Magnetic moments of NaCo2Ga3O8 (Pmna)

The starting structure is that of LiGa5O8 (Pmna), with the Ga on one of its sites replaced by Co, and Li replaced by Na.

VASP relaxed the atoms and the lattice in PBE+U, with PBE PAW potentials (O, Na_pv, Co, Ga_d), a 520 eV cutoff, Gaussian smearing of 0.05 eV, U = 3.32 eV on Co d and 4×4×3 k-points along the computed cell's own vectors. r2SCAN was run once at that geometry, with no U, from the same starting spins. The spins are collinear and spin–orbit coupling is left out, so no moment has an orbital part. An atom's moment is the part within a sphere round it, so the atoms' moments needn't add up to the cell's. In a test, such moments on V to Ni lay typically 0.2 to 0.4 μB from measured ordered moments. In a test, a search of spin orders like the one below ended with antiparallel spins for three in four known antiferromagnets, and with parallel ones for seven in eight ferromagnets.

Computing times, on virtual CPUs of a shared Intel Xeon server
Method | k-points | Work | Runs | Total CPU time
PBE+U (VASP) | 4×4×3 | 1 cell of 28 atoms, relaxed | 12 | 7.7 h
r2SCAN (VASP) | 4×4×3 | 1 cell of 28 atoms, fixed geometry | 1 | 97 min
A total includes any relaxation, mostly from another method's geometry, and further runs for band edges, spin states, other properties or references, whose cells and meshes can differ.

The PBE+U formation energy is against the pure elements, each relaxed by the same method but with no U on Co. It includes the fitted corrections of Wang et al. (2021) that the Materials Project uses: −0.687 eV for each O and −1.638 eV for each Co. In a test on known compounds, such values lay typically 0.05 eV per atom from measured enthalpies, and over 0.18 in one case of ten. It doesn't show whether the crystal is stable against other compounds.

The crystal is orthorhombic (Pmna). Its 28-atom cell in fractional coordinates:
a, b, c = 5.997, 6.032, 8.319 Å; α, β, γ = 90°, 90°, 90°
O 0 0.9925 0.7396
O 0.7452 0.2253 0.0177
O 0.5 0.4839 0.2742
O 0.2452 0.7747 0.5177
O 0.5 0.5161 0.7258
O 0.7548 0.2253 0.4823
O 0 0.0075 0.2604
O 0.2548 0.7747 0.9823
O 0.2452 0.2253 0.4823
O 0.5 0.9925 0.7604
O 0.7452 0.7747 0.9823
O 0 0.4839 0.2258
O 0.2548 0.2253 0.0177
O 0 0.5161 0.7742
O 0.7548 0.7747 0.5177
O 0.5 0.0075 0.2396
Na 0.5 0.5 0
Na 0 0.5 0.5
Co 0.75 0.2621 0.25
Co 0.25 0.7379 0.75
Co 0.75 0.7379 0.75
Co 0.25 0.2621 0.25
Ga 0 0.7596 0.1159
Ga 0 0 0.5
Ga 0 0.2404 0.8841
Ga 0.5 0.7596 0.3841
Ga 0.5 0 0
Ga 0.5 0.2404 0.6159

Spin moments in μB, in the same order of atoms:
PBE+U: −0.14 0.14 0.23 −0.14 −0.23 0.14 0.14 −0.14 0.14 −0.14 −0.14 0.23 0.14 −0.23 −0.14 0.14 0.00 0.00 3.07 −3.07 −3.07 3.07 0.00 0.00 0.00 0.00 0.00 0.00
r2SCAN: −0.15 0.15 0.26 −0.15 −0.26 0.15 0.15 −0.15 0.15 −0.15 −0.15 0.26 0.15 −0.26 −0.15 0.15 0.00 0.00 3.03 −3.03 −3.03 3.03 0.00 0.00 0.00 0.00 0.00 0.00

Net spin moment of the 28-atom cell: PBE+U gives 0.00 μB, r2SCAN gives 0.00 μB
Formation energy: PBE+U gives −1.839 eV/atom
Volume: PBE+U gives 10.75 Å³ per atom

In PBE+U the state given has antiparallel spins that cancel, and a gap at the computed k-points. Its spins started with sizes of 4 μB on Co. The crystal was first relaxed from a start with parallel spins, and two other patterns of signs were then tried at that geometry. The lower lay 26 meV per atom of Co below the first state, so it was relaxed in its turn and is the one given. The first had parallel spins, with a net moment of 16.00 μB for this cell. An order that wasn't tried may lie lower. The same was done from low starting moments on Co, which ended 8 meV per atom higher, with no moment on Co. The relaxation kept the symmetry of the atoms and their starting spins. Any distortions of under 0.02 Å were then averaged out.